Relaxed structures: MgCd4Te5

In MgCd4Te5, one Te atom in 20 (site 5 of 5) was replaced by S, As or Se. All runs used one cell of 40 atoms, in which the atoms and the lattice relaxed.

MgCd4Te5 (R3m), relaxed in HISS:
{"group": "R3m", "cell": {"a": 4.606, "c": 56.344}, "sites": [["Cd", "3a", 0, 0, 0.1997], ["Cd", "3a", 0, 0, 0.399], ["Cd", "3a", 0, 0, 0.6], ["Cd", "3a", 0, 0, 0.7994], ["Mg", "3a", 0, 0, 0.9999], ["Te", "3a", 0, 0, 0.1496], ["Te", "3a", 0, 0, 0.3488], ["Te", "3a", 0, 0, 0.5498], ["Te", "3a", 0, 0, 0.7493], ["Te", "3a", 0, 0, 0.9502]]}

S substituting for Te (site 5 of 5) in MgCd4Te5 (R3m), 1 in 20, relaxed in r2SCAN:
{"group": "R3m", "cell": {"a": 9.205, "c": 56.209}, "sites": [["Cd", "3a", 0, 0, 0.2026], ["Cd", "3a", 0, 0, 0.3992], ["Cd", "3a", 0, 0, 0.6005], ["Cd", "3a", 0, 0, 0.7981], ["Cd", "9b", 0.0032, 0.5016, 0.7998], ["Cd", "9b", 0.0216, 0.5108, 0.6018], ["Cd", "9b", 0.167, 0.3339, 0.533], ["Cd", "9b", 0.1684, 0.3368, 0.7311], ["Mg", "3a", 0, 0, 0.9944], ["Mg", "9b", 0.1671, 0.3342, 0.3332], ["S", "3a", 0, 0, 0.9504], ["Te", "3a", 0, 0, 0.1516], ["Te", "3a", 0, 0, 0.3488], ["Te", "3a", 0, 0, 0.5499], ["Te", "3a", 0, 0, 0.7476], ["Te", "9b", 0.0015, 0.5007, 0.7493], ["Te", "9b", 0.002, 0.501, 0.9503], ["Te", "9b", 0.005, 0.5025, 0.5514], ["Te", "9b", 0.1675, 0.335, 0.4827], ["Te", "9b", 0.17, 0.3399, 0.6806]]}

S substituting for Te (site 5 of 5) in MgCd4Te5 (R3m), 1 in 20, relaxed in PBEsol:
{"group": "R3m", "cell": {"a": 9.123, "c": 55.672}, "sites": [["Cd", "3a", 0, 0, 0.2025], ["Cd", "3a", 0, 0, 0.3994], ["Cd", "3a", 0, 0, 0.6004], ["Cd", "3a", 0, 0, 0.7981], ["Cd", "9b", 0.0031, 0.5015, 0.7999], ["Cd", "9b", 0.0213, 0.5106, 0.6016], ["Cd", "9b", 0.1669, 0.3339, 0.533], ["Cd", "9b", 0.1685, 0.3369, 0.7314], ["Mg", "3a", 0, 0, 0.9941], ["Mg", "9b", 0.1673, 0.3345, 0.3333], ["S", "3a", 0, 0, 0.9497], ["Te", "3a", 0, 0, 0.1516], ["Te", "3a", 0, 0, 0.3491], ["Te", "3a", 0, 0, 0.5499], ["Te", "3a", 0, 0, 0.7477], ["Te", "9b", 0.0014, 0.5007, 0.7495], ["Te", "9b", 0.0022, 0.5011, 0.95], ["Te", "9b", 0.0049, 0.5024, 0.5512], ["Te", "9b", 0.1675, 0.335, 0.4827], ["Te", "9b", 0.1705, 0.341, 0.6809]]}

S substituting for Te (site 5 of 5) in MgCd4Te5 (R3m), 1 in 20, relaxed in HISS:
{"group": "R3m", "cell": {"a": 9.163, "c": 55.992}, "sites": [["Cd", "3a", 0, 0, 0.2023], ["Cd", "3a", 0, 0, 0.3993], ["Cd", "3a", 0, 0, 0.6004], ["Cd", "3a", 0, 0, 0.7982], ["Cd", "9b", 0.0028, 0.5014, 0.7998], ["Cd", "9b", 0.0211, 0.5105, 0.6017], ["Cd", "9b", 0.167, 0.334, 0.5331], ["Cd", "9b", 0.1683, 0.3366, 0.7313], ["Mg", "3a", 0, 0, 0.9943], ["Mg", "9b", 0.1672, 0.3344, 0.3332], ["S", "3a", 0, 0, 0.9501], ["Te", "3a", 0, 0, 0.1515], ["Te", "3a", 0, 0, 0.3489], ["Te", "3a", 0, 0, 0.5499], ["Te", "3a", 0, 0, 0.7478], ["Te", "9b", 0.0013, 0.5007, 0.7494], ["Te", "9b", 0.0018, 0.5009, 0.9502], ["Te", "9b", 0.0046, 0.5023, 0.5513], ["Te", "9b", 0.1674, 0.3348, 0.4828], ["Te", "9b", 0.1701, 0.3402, 0.6808]]}

S substituting for Te (site 5 of 5) in MgCd4Te5 (R3m), 1 in 20, relaxed in HSE06:
{"group": "R3m", "cell": {"a": 9.209, "c": 56.257}, "sites": [["Cd", "3a", 0, 0, 0.2018], ["Cd", "3a", 0, 0, 0.3995], ["Cd", "3a", 0, 0, 0.6009], ["Cd", "3a", 0, 0, 0.7976], ["Cd", "9b", 0.0006, 0.5003, 0.8002], ["Cd", "9b", 0.0033, 0.5016, 0.6021], ["Cd", "9b", 0.168, 0.3361, 0.5336], ["Cd", "9b", 0.1772, 0.3544, 0.7315], ["Mg", "3a", 0, 0, 0.0056], ["Mg", "9b", 0.0011, 0.5005, 0.0002], ["S", "3a", 0, 0, 0.0497], ["Te", "3a", 0, 0, 0.2523], ["Te", "3a", 0, 0, 0.45], ["Te", "3a", 0, 0, 0.6513], ["Te", "3a", 0, 0, 0.8485], ["Te", "9b", 0.0015, 0.5007, 0.8505], ["Te", "9b", 0.0066, 0.5033, 0.6527], ["Te", "9b", 0.1673, 0.3346, 0.5841], ["Te", "9b", 0.1676, 0.3352, 0.383], ["Te", "9b", 0.169, 0.338, 0.782]]}

As substituting for Te (site 5 of 5) in MgCd4Te5 (R3m), 1 in 20, relaxed in r2SCAN:
{"group": "R3m", "cell": {"a": 9.197, "c": 56.582}, "sites": [["As", "3a", 0, 0, 0.9518], ["Cd", "3a", 0, 0, 0.2007], ["Cd", "3a", 0, 0, 0.3985], ["Cd", "3a", 0, 0, 0.601], ["Cd", "3a", 0, 0, 0.799], ["Cd", "9b", 0.0009, 0.5005, 0.7992], ["Cd", "9b", 0.0287, 0.5143, 0.6013], ["Cd", "9b", 0.1668, 0.3335, 0.7315], ["Cd", "9b", 0.167, 0.3339, 0.5332], ["Mg", "3a", 0, 0, 0.9975], ["Mg", "9b", 0.1671, 0.3342, 0.3326], ["Te", "3a", 0, 0, 0.1503], ["Te", "3a", 0, 0, 0.3484], ["Te", "3a", 0, 0, 0.5504], ["Te", "3a", 0, 0, 0.749], ["Te", "9b", 0.0004, 0.5002, 0.7492], ["Te", "9b", 0.0012, 0.5006, 0.5508], ["Te", "9b", 0.0048, 0.5024, 0.9497], ["Te", "9b", 0.1667, 0.3334, 0.483], ["Te", "9b", 0.1673, 0.3346, 0.6816]]}

As substituting for Te (site 5 of 5) in MgCd4Te5 (R3m), 1 in 20, relaxed in PBEsol:
{"group": "R3m", "cell": {"a": 9.112, "c": 56.071}, "sites": [["As", "3a", 0, 0, 0.0486], ["Cd", "3a", 0, 0, 0.2008], ["Cd", "3a", 0, 0, 0.3991], ["Cd", "3a", 0, 0, 0.6014], ["Cd", "3a", 0, 0, 0.7995], ["Cd", "9b", 0, 0.5, 0.6016], ["Cd", "9b", 0.0006, 0.5003, 0.8002], ["Cd", "9b", 0.1671, 0.3341, 0.5341], ["Cd", "9b", 0.1806, 0.3613, 0.7322], ["Mg", "3a", 0, 0, 0.0027], ["Mg", "9b", 0.001, 0.5005, 0.0009], ["Te", "3a", 0, 0, 0.2508], ["Te", "3a", 0, 0, 0.4496], ["Te", "3a", 0, 0, 0.6513], ["Te", "3a", 0, 0, 0.8497], ["Te", "9b", 0.0015, 0.5008, 0.6514], ["Te", "9b", 0.1667, 0.3334, 0.1836], ["Te", "9b", 0.1668, 0.3337, 0.584], ["Te", "9b", 0.1672, 0.3343, 0.7826], ["Te", "9b", 0.1693, 0.3386, 0.384]]}

As substituting for Te (site 5 of 5) in MgCd4Te5 (R3m), 1 in 20, relaxed in HSE06:
{"group": "R3m", "cell": {"a": 9.201, "c": 56.676}, "sites": [["As", "3a", 0, 0, 0.9517], ["Cd", "3a", 0, 0, 0.2005], ["Cd", "3a", 0, 0, 0.3985], ["Cd", "3a", 0, 0, 0.6008], ["Cd", "3a", 0, 0, 0.799], ["Cd", "9b", 0.0008, 0.5004, 0.7992], ["Cd", "9b", 0.0269, 0.5135, 0.6011], ["Cd", "9b", 0.1668, 0.3336, 0.7316], ["Cd", "9b", 0.1669, 0.3339, 0.533], ["Mg", "3a", 0, 0, 0.9975], ["Mg", "9b", 0.1672, 0.3343, 0.3328], ["Te", "3a", 0, 0, 0.1502], ["Te", "3a", 0, 0, 0.3485], ["Te", "3a", 0, 0, 0.5504], ["Te", "3a", 0, 0, 0.749], ["Te", "9b", 0.0003, 0.5002, 0.7492], ["Te", "9b", 0.0012, 0.5006, 0.5508], ["Te", "9b", 0.0041, 0.5021, 0.9499], ["Te", "9b", 0.1667, 0.3334, 0.483], ["Te", "9b", 0.1673, 0.3346, 0.6817]]}

Se substituting for Te (site 5 of 5) in MgCd4Te5 (R3m), 1 in 20, relaxed in r2SCAN:
{"group": "R3m", "cell": {"a": 9.224, "c": 56.352}, "sites": [["Cd", "3a", 0, 0, 0.2015], ["Cd", "3a", 0, 0, 0.3991], ["Cd", "3a", 0, 0, 0.6003], ["Cd", "3a", 0, 0, 0.7985], ["Cd", "9b", 0.0019, 0.501, 0.7996], ["Cd", "9b", 0.0127, 0.5064, 0.6012], ["Cd", "9b", 0.1669, 0.3338, 0.533], ["Cd", "9b", 0.1678, 0.3355, 0.7316], ["Mg", "3a", 0, 0, 0.9964], ["Mg", "9b", 0.167, 0.3339, 0.3332], ["Se", "3a", 0, 0, 0.9503], ["Te", "3a", 0, 0, 0.1508], ["Te", "3a", 0, 0, 0.3487], ["Te", "3a", 0, 0, 0.5499], ["Te", "3a", 0, 0, 0.7482], ["Te", "9b", 0.0009, 0.5004, 0.7493], ["Te", "9b", 0.001, 0.5005, 0.9504], ["Te", "9b", 0.0031, 0.5016, 0.5508], ["Te", "9b", 0.1672, 0.3344, 0.4828], ["Te", "9b", 0.1688, 0.3375, 0.6811]]}

Se substituting for Te (site 5 of 5) in MgCd4Te5 (R3m), 1 in 20, relaxed in PBEsol:
{"group": "R3m", "cell": {"a": 9.142, "c": 55.814}, "sites": [["Cd", "3a", 0, 0, 0.2014], ["Cd", "3a", 0, 0, 0.3993], ["Cd", "3a", 0, 0, 0.6001], ["Cd", "3a", 0, 0, 0.7986], ["Cd", "9b", 0.0018, 0.5009, 0.7997], ["Cd", "9b", 0.0122, 0.5061, 0.601], ["Cd", "9b", 0.1669, 0.3337, 0.533], ["Cd", "9b", 0.1678, 0.3356, 0.7318], ["Mg", "3a", 0, 0, 0.9962], ["Mg", "9b", 0.1671, 0.3342, 0.3333], ["Se", "3a", 0, 0, 0.9497], ["Te", "3a", 0, 0, 0.1508], ["Te", "3a", 0, 0, 0.349], ["Te", "3a", 0, 0, 0.5498], ["Te", "3a", 0, 0, 0.7483], ["Te", "9b", 0.0008, 0.5004, 0.7494], ["Te", "9b", 0.001, 0.5005, 0.9501], ["Te", "9b", 0.0029, 0.5015, 0.5506], ["Te", "9b", 0.1672, 0.3344, 0.4828], ["Te", "9b", 0.1691, 0.3382, 0.6814]]}

Se substituting for Te (site 5 of 5) in MgCd4Te5 (R3m), 1 in 20, relaxed in HISS:
{"group": "R3m", "cell": {"a": 9.182, "c": 56.132}, "sites": [["Cd", "3a", 0, 0, 0.2013], ["Cd", "3a", 0, 0, 0.3998], ["Cd", "3a", 0, 0, 0.6008], ["Cd", "3a", 0, 0, 0.7987], ["Cd", "9b", 0.0005, 0.5002, 0.8003], ["Cd", "9b", 0.0021, 0.501, 0.6016], ["Cd", "9b", 0.1675, 0.335, 0.5337], ["Cd", "9b", 0.1729, 0.3457, 0.7323], ["Mg", "3a", 0, 0, 0.0037], ["Mg", "9b", 0.0007, 0.5003, 0.0001], ["Se", "3a", 0, 0, 0.0499], ["Te", "3a", 0, 0, 0.2517], ["Te", "3a", 0, 0, 0.4501], ["Te", "3a", 0, 0, 0.6511], ["Te", "3a", 0, 0, 0.8493], ["Te", "9b", 0.0009, 0.5005, 0.8505], ["Te", "9b", 0.0043, 0.5021, 0.652], ["Te", "9b", 0.1671, 0.3341, 0.584], ["Te", "9b", 0.1671, 0.3342, 0.3831], ["Te", "9b", 0.1681, 0.3362, 0.7826]]}

Se substituting for Te (site 5 of 5) in MgCd4Te5 (R3m), 1 in 20, relaxed in HSE06:
{"group": "R3m", "cell": {"a": 9.228, "c": 56.399}, "sites": [["Cd", "3a", 0, 0, 0.2013], ["Cd", "3a", 0, 0, 0.399], ["Cd", "3a", 0, 0, 0.6003], ["Cd", "3a", 0, 0, 0.7986], ["Cd", "9b", 0.0017, 0.5008, 0.7996], ["Cd", "9b", 0.0124, 0.5062, 0.6012], ["Cd", "9b", 0.1669, 0.3338, 0.5331], ["Cd", "9b", 0.1677, 0.3354, 0.7316], ["Mg", "3a", 0, 0, 0.9964], ["Mg", "9b", 0.167, 0.334, 0.3332], ["Se", "3a", 0, 0, 0.9503], ["Te", "3a", 0, 0, 0.1507], ["Te", "3a", 0, 0, 0.3487], ["Te", "3a", 0, 0, 0.55], ["Te", "3a", 0, 0, 0.7483], ["Te", "9b", 0.0008, 0.5004, 0.7492], ["Te", "9b", 0.0009, 0.5005, 0.9504], ["Te", "9b", 0.0028, 0.5014, 0.5508], ["Te", "9b", 0.1671, 0.3342, 0.4828], ["Te", "9b", 0.1687, 0.3374, 0.6812]]}
